Relaxed structures: Sr2MgTeO6

In Sr2MgTeO6, one Sr atom in 6 was replaced by Lu or Bi. All runs used one cell of 30 atoms, in which the atoms and the lattice relaxed.

Lu substituting for Sr in Sr2MgTeO6 (C2/m), 1 in 6, relaxed in r2SCAN:
30
Lattice="-3.2652 0 4.5902 6.456 0 4.6076 -4.8606 8.4228 -0.0087" pbc="T T T"
Sr -3.242 5.701 1.152
O -0.598 1.299 1.581
Te 3.233 0 2.307
Te -1.621 2.795 2.302
O -2.549 4.254 3.149
O 1.926 1.3 3.279
O -2.677 1.543 3.319
O -2.935 7.123 3.27
Lu 0.084 0 3.394
Sr 0.013 5.529 3.394
O -0.296 2.87 3.689
O -5.157 5.552 3.68
O 4.596 0 3.77
Mg -3.254 0 4.593
Mg 1.599 2.828 4.588
Mg -3.262 5.595 4.579
O -1.265 0 5.192
O 3.517 2.71 5.509
O -1.344 5.713 5.5
Sr 3.175 0 5.814
Sr -1.646 2.722 5.751
O -3.851 4.025 5.824
O 1.01 4.398 5.832
O 0.951 1.461 5.974
O -3.91 6.961 5.966
O 0.997 7.123 6.18
Te -0.026 5.628 6.901
O -0.954 4.168 7.748
O -1.082 6.88 7.918
Sr 1.608 2.894 7.993

Lu substituting for Sr in Sr2MgTeO6 (C2/m), 1 in 6, relaxed in PBEsol:
30
Lattice="-3.2585 0 4.5832 6.4483 0 4.6045 -4.8534 8.4194 -0.0106" pbc="T T T"
Mg 0.001 0 0.007
Sr -3.242 5.72 1.151
O -0.583 1.285 1.593
Te 3.228 0 2.316
Te -1.618 2.794 2.294
O -2.557 4.271 3.119
O 1.912 1.296 3.265
O -2.694 1.544 3.315
O -2.942 7.123 3.254
Lu 0.082 0 3.388
Sr 0.019 5.509 3.382
O -0.302 2.876 3.704
O -5.155 5.543 3.694
O 4.573 0 3.794
Mg 1.604 2.825 4.583
Mg -3.249 5.594 4.572
O -1.254 0 5.184
O 3.524 2.693 5.476
O -1.329 5.727 5.465
Sr -1.647 2.7 5.745
Sr 3.169 0 5.823
O -3.815 4.016 5.808
O 1.039 4.403 5.819
O 0.964 1.469 5.985
O -3.889 6.95 5.974
O 1.012 7.134 6.187
Te -0.023 5.625 6.888
O -0.962 4.149 7.713
O -1.099 6.875 7.909
Sr 1.614 2.911 7.976

Bi substituting for Sr in Sr2MgTeO6 (C2/m), 1 in 6, relaxed in r2SCAN:
30
Lattice="-3.3154 0 4.6448 6.4949 0 4.6198 -4.9051 8.4778 0.0125" pbc="T T T"
O 1.515 0 1.178
Sr -3.272 5.679 1.164
O -0.653 4.119 1.295
O -0.704 1.416 1.428
Te -1.671 2.84 2.334
Bi 0.314 0 3.065
O -2.606 4.251 3.249
O -2.69 1.542 3.332
O 2.154 1.368 3.38
O -2.751 7.11 3.392
Sr -0.015 5.572 3.461
O 4.667 0 3.736
O -0.297 2.893 3.681
O -5.202 5.585 3.693
Mg 1.591 2.858 4.646
Mg -3.314 5.62 4.659
O 3.485 2.825 5.574
O -1.42 5.653 5.587
Sr 3.219 0 5.774
Sr -1.682 2.798 5.796
O 0.937 4.359 5.927
O 0.942 1.463 6.005
O -3.963 7.015 6.018
O 0.885 7.062 6.06
Te 0.038 0 6.95
Te -0.081 5.637 6.966
O -1.016 4.227 7.882
O -1.1 6.935 7.964
Sr 1.574 2.906 8.093
Mg 3.192 0 9.139

Bi substituting for Sr in Sr2MgTeO6 (C2/m), 1 in 6, relaxed in PBEsol:
30
Lattice="-3.2909 0 4.6325 6.4522 0 4.6113 -4.8715 8.4395 0.0106" pbc="T T T"
Sr -3.257 5.718 1.168
O -0.583 4.063 1.268
O -0.611 1.348 1.514
Te -1.645 2.818 2.317
O -2.602 4.265 3.171
O 2.008 1.341 3.318
O -2.698 1.532 3.324
O -2.863 7.098 3.328
Bi 0.117 0 3.364
Sr -0.001 5.543 3.42
O -0.317 2.893 3.723
O -5.188 5.547 3.733
O 4.597 0 3.792
Mg 1.587 2.849 4.626
Mg -3.285 5.59 4.636
O -1.455 0 5.477
O 3.502 2.736 5.503
O -1.37 5.704 5.514
Sr 3.173 0 5.815
Sr -1.676 2.722 5.789
O 0.998 4.377 5.89
O 0.932 1.467 6.007
O -3.939 6.973 6.018
O 0.97 7.092 6.135
Te -0.035 0 6.938
Te -0.064 5.622 6.939
O -1.021 4.174 7.793
O -1.117 6.907 7.946
Sr 1.58 2.896 8.042
Mg 3.163 0 9.214
